Computed properties of ScVAs2Br2 (Pm)

The starting structure is that of HfSe2 (P-3m1), with Se replaced by equal parts of As and Br and Hf replaced by equal parts of Sc and V in one ordered arrangement.

Method
We optimised the atoms and lattice with plane-wave PBE+D3(BJ) in VASP, keeping the symmetry.

Computing times, on virtual CPUs of a shared server
Method | k-points | One run
PBE+D3(BJ) (VASP) | 4×7×4 | 3.2 min on 1 CPU
One run is the wall time to compute the 6-atom cell from scratch, at fixed geometry with those k-points, plus any analysis of its bands, orbitals and charges, which differs between methods.

The formation energy's elemental references include the Br2 molecule.

Structure
The crystal is monoclinic (Pm). Its primitive cell in extended XYZ format, in Å:
6
Lattice="6.098 0 0.0311 0 3.552 0 0.0317 0 6.3122" pbc="T T T"
Sc 0.047 0 0.011
V 5.843 1.776 3.092
As 4.635 0 4.136
As 4.52 1.776 1.196
Br 1.742 1.776 5.224
Br 1.585 0 2.215

Sc has 3 As at 2.67 to 2.70 and 3 Br at 2.67 to 2.69 Å; V has 3 As at 2.31 to 2.39 and 3 Br at 2.69 to 2.94 Å.

Properties
Method | Band gap (eV) | Formation energy (eV/atom) | Volume per atom (Å³)
PBE+D3(BJ) | 0.59 | −0.757 | 22.79

In PBE+D3(BJ) the gap is indirect; the valence edge is mainly V d and As p; the conduction edge is mainly V d.